Relaxed structures: BaFeNiP2

In BaFeNiP2, one Ba atom in 6 was replaced by K, Cs or Eu. All runs used one cell of 30 atoms, in which the atoms and the lattice relaxed.

BaFeNiP2 (Imm2), spin-polarized, relaxed in PBEsol:
{"group": "Imm2", "cell": {"a": 3.767, "b": 3.767, "c": 12.31}, "sites": [["Ba", "2a", 0, 0, 0], ["Fe", "2b", 0, 0.5, 0.7499], ["Ni", "2b", 0, 0.5, 0.2501], ["P", "2a", 0, 0, 0.3442], ["P", "2a", 0, 0, 0.6559]]}

BaFeNiP2 (started in Imm2), spin-polarized, relaxed in r2SCAN:
{"group": "F222", "cell": {"a": 5.496, "b": 5.499, "c": 12.342}, "sites": [["Ba", "4b", 0, 0, 0.5], ["Fe", "4d", 0.25, 0.25, 0.75], ["Ni", "4c", 0.25, 0.25, 0.25], ["P", "8g", 0, 0, 0.1579]]}

K substituting for Ba in BaFeNiP2 (Imm2), 1 in 6, spin-polarized, relaxed in PBEsol:
30
Lattice="-7.5002 -0.0004 0 -1.8754 -5.6217 -6.1953 -1.8753 -5.622 6.1955" pbc="T T T"
Ba -5.626 -5.622 -6.193
Ni -9.374 -7.492 -3.099
Ni -5.628 -7.493 -3.085
Fe -7.5 -5.618 -3.091
Fe -3.751 -5.626 -3.091
Ni -5.623 -3.751 -3.088
Ni -1.876 -3.752 -3.103
P -9.367 -9.369 -1.942
P -5.634 -9.373 -1.934
P -5.626 -5.621 -1.916
P -1.876 -5.621 -1.922
P -5.617 -1.872 -1.937
P -1.883 -1.875 -1.945
Ba -3.748 -7.574 0
Ba -7.504 -7.477 0
Ba -3.747 -3.766 0
Ba -7.503 -3.67 0
K -0.001 0 0.002
P -9.366 -9.364 1.939
P -5.634 -9.375 1.934
P -5.625 -5.622 1.919
P -1.875 -5.621 1.923
P -5.617 -1.87 1.936
P -1.884 -1.881 1.943
Fe -9.375 -7.49 3.103
Fe -5.626 -7.495 3.087
Ni -7.498 -5.622 3.086
Ni -3.753 -5.621 3.086
Fe -1.876 -3.755 3.106
Fe -5.625 -3.749 3.089

K substituting for Ba in BaFeNiP2 (Imm2), 1 in 6, spin-polarized, relaxed in r2SCAN:
30
Lattice="-7.7576 -0.0027 0.0001 -1.9413 -5.8164 -6.191 -1.9415 -5.8162 6.1909" pbc="T T T"
K -1.942 -5.816 -6.189
Ni -9.698 -7.75 -3.095
Ni -5.821 -7.749 -3.084
Fe -7.759 -5.814 -3.089
Fe -3.88 -5.822 -3.09
Ni -5.819 -3.886 -3.085
Ni -1.942 -3.886 -3.096
P -9.686 -9.696 -1.975
P -5.836 -9.699 -1.969
P -5.805 -1.936 -1.97
P -1.955 -1.94 -1.976
P -5.819 -5.818 -1.935
P -1.941 -5.816 -1.947
Ba -3.879 -7.842 0.004
Ba -7.763 -7.74 -0.001
Ba -3.878 -3.895 -0.001
Ba -7.761 -3.794 0.003
P -5.821 -5.817 1.945
P -1.942 -5.816 1.946
P -9.694 -9.683 1.973
P -5.829 -9.691 1.968
P -1.946 -1.954 1.973
P -5.811 -1.945 1.969
Fe -5.822 -7.752 3.081
Fe -9.699 -7.744 3.104
Ni -7.759 -5.817 3.082
Ni -3.882 -5.817 3.082
Fe -5.819 -3.883 3.082
Fe -1.942 -3.891 3.105
Ba -5.82 -5.818 6.183

Cs substituting for Ba in BaFeNiP2 (Imm2), 1 in 6, spin-polarized, relaxed in PBEsol:
30
Lattice="-7.5016 -0.0001 0 -1.8754 -5.6222 -6.2886 -1.8755 -5.6222 6.2886" pbc="T T T"
Ba -5.626 -5.622 -6.283
Ni -9.375 -7.487 -3.137
Ni -5.629 -7.484 -3.103
Fe -7.491 -5.617 -3.097
Fe -3.761 -5.628 -3.097
Ni -5.624 -3.76 -3.103
Ni -1.878 -3.758 -3.137
P -9.357 -9.373 -2.011
P -5.647 -9.383 -2.006
P -5.606 -1.862 -2.006
P -1.896 -1.872 -2.011
P -5.626 -5.622 -1.905
P -1.875 -5.622 -1.938
Ba -3.747 -7.612 -0.002
Ba -7.509 -7.493 0
Ba -3.743 -3.751 0
Ba -7.506 -3.632 -0.002
Cs 0 0 0
P -5.626 -5.622 1.91
P -1.875 -5.622 1.939
P -9.355 -9.37 2.008
P -5.649 -9.382 2.004
P -5.604 -1.863 2.004
P -1.898 -1.874 2.008
Fe -9.375 -7.488 3.133
Fe -5.629 -7.489 3.11
Ni -7.49 -5.619 3.093
Ni -3.762 -5.626 3.093
Fe -5.624 -3.755 3.11
Fe -1.878 -3.756 3.133

Cs substituting for Ba in BaFeNiP2 (Imm2), 1 in 6, spin-polarized, relaxed in r2SCAN:
30
Lattice="-7.7728 -0.0034 0 -1.9458 -5.8261 -6.2795 -1.9457 -5.8262 6.2795" pbc="T T T"
Ni -9.717 -7.756 -3.122
Ni -5.834 -7.749 -3.101
Fe -7.767 -5.823 -3.088
Fe -3.898 -5.833 -3.088
Ni -5.83 -3.907 -3.101
Ni -1.948 -3.9 -3.122
P -9.692 -9.715 -2.048
P -5.863 -9.718 -2.042
P -1.946 -5.826 -1.955
P -5.801 -1.938 -2.042
P -1.972 -1.94 -2.048
P -5.832 -5.828 -1.921
Ba -3.887 -7.878 0.005
Ba -7.784 -7.772 0
Ba -3.881 -3.884 0
Ba -7.777 -3.777 0.005
Cs 0 0 0
P -5.832 -5.828 1.942
P -9.699 -9.704 2.04
P -5.855 -9.707 2.04
P -1.946 -5.826 1.954
P -1.965 -1.952 2.04
P -5.809 -1.949 2.04
Fe -9.717 -7.753 3.126
Fe -5.834 -7.756 3.101
Ni -7.767 -5.829 3.083
Ni -3.897 -5.827 3.083
Fe -5.83 -3.9 3.101
Fe -1.948 -3.903 3.126
Ba -5.832 -5.828 6.268

Eu substituting for Ba in BaFeNiP2 (Imm2), 1 in 6, spin-polarized, relaxed in PBEsol:
30
Lattice="-7.5144 0.0003 -0.0001 -1.8784 -5.6374 -6.066 -1.8783 -5.6374 6.066" pbc="T T T"
Ni -5.634 -7.527 -3.065
Fe -7.527 -5.64 -3.069
Fe -3.744 -5.634 -3.069
Ni -5.637 -3.748 -3.067
Ni -9.394 -7.522 -3.036
Ni -1.877 -3.753 -3.037
P -5.636 -5.637 -1.932
P -1.878 -5.637 -1.895
P -9.412 -9.4 -1.842
P -5.617 -9.392 -1.845
P -5.655 -1.884 -1.847
P -1.859 -1.875 -1.846
Ba -7.507 -7.484 0.002
Ba -3.763 -7.497 0.004
Ba -7.508 -3.776 0.005
Ba -3.764 -3.79 0.002
P -9.413 -9.399 1.844
P -5.616 -9.396 1.846
P -5.656 -1.879 1.844
P -1.858 -1.875 1.847
P -5.635 -5.638 1.931
P -1.878 -5.637 1.897
Fe -9.395 -7.524 3.041
Fe -1.876 -3.751 3.041
Fe -5.633 -7.528 3.061
Ni -7.527 -5.641 3.072
Ni -3.744 -5.633 3.071
Fe -5.638 -3.746 3.061
Ba -5.635 -5.638 6.059
Eu -1.878 -5.636 6.054

Eu substituting for Ba in BaFeNiP2 (Imm2), 1 in 6, spin-polarized, relaxed in r2SCAN:
30
Lattice="-7.7528 -0.0004 0.0002 -1.9383 -5.8174 -6.0924 -1.9387 -5.8166 6.0917" pbc="T T T"
Ni -9.693 -7.763 -3.055
Ni -5.812 -7.768 -3.071
Fe -7.765 -5.82 -3.082
Fe -3.866 -5.816 -3.082
Ni -5.815 -3.867 -3.073
Ni -1.937 -3.874 -3.058
P -5.816 -5.817 -1.96
P -9.707 -9.698 -1.878
P -5.799 -9.695 -1.883
P -1.938 -5.817 -1.93
P -5.832 -1.941 -1.885
P -1.92 -1.938 -1.884
Ba -7.748 -7.729 0
Ba -3.881 -7.745 0.001
Ba -7.75 -3.888 -0.001
Ba -3.881 -3.904 0
Ba -3.876 -0.002 0
P -9.709 -9.696 1.882
P -5.799 -9.697 1.884
P -1.939 -5.817 1.93
P -5.832 -1.939 1.884
P -1.921 -1.936 1.884
P -5.816 -5.817 1.955
Fe -9.693 -7.761 3.055
Fe -5.813 -7.765 3.071
Ni -7.765 -5.817 3.085
Ni -3.867 -5.816 3.084
Fe -5.817 -3.869 3.071
Fe -1.936 -3.874 3.056
Eu -9.687 -5.811 6.086
